Crystal record: CuGe3Se3Te (P4/mmm)

This crystal was derived from SnGe3Se3Te (P4/mmm; itself made from GeSe by substitution) by replacing Sn by Cu.

How was it computed?
Structure relaxed by PBEsol in the program GPAW. Relaxed separately: the machine-learned potential MACE-MPA-0.

Computing times, on virtual CPUs of a shared server
Method | k-points | One run
PBEsol (GPAW) | 6×6×6 | 83 s on 2 CPUs
MACE-MPA-0 | n/a | under 1 s on 1 CPU
One run is the wall time to compute the 8-atom cell from scratch, at fixed geometry with those k-points, plus any analysis of its bands, orbitals and charges, which differs between methods.

A machine-learned potential finds that this structure, once disturbed, distorts and gains at least 30 meV per atom. The density of states is a broadened average over interpolated bands, and can be 20% or more from the value at the Fermi level itself.

What does the calculation predict?
Method | Formation energy (eV/atom) | Volume per atom (Å³) | Bulk modulus (GPa) | Density of states at E_F (states/eV per atom)
PBEsol | −0.124 | 20.96 | n/a | 0.45
MACE-MPA-0 | −0.114 | 22.24 | 60 | n/a

It has no band gap in PBEsol.

What is known of its stability?
At 0 K, MACE-MPA-0 finds it unstable, with imaginary vibration at the zone centre (down to 79i cm⁻¹).

Where are the atoms?
The crystal is tetragonal (P4/mmm). Its primitive cell in POSCAR format:
CuGe3Se3Te
1.0
5.5505 0 0
0 5.5505 0
0 0 5.4419
Ge Se Cu Te
3 3 1 1
Direct
0 0 0
0.5 0 0.5
0 0.5 0.5
0 0 0.5
0 0.5 0
0.5 0 0
0.5 0.5 0
0.5 0.5 0.5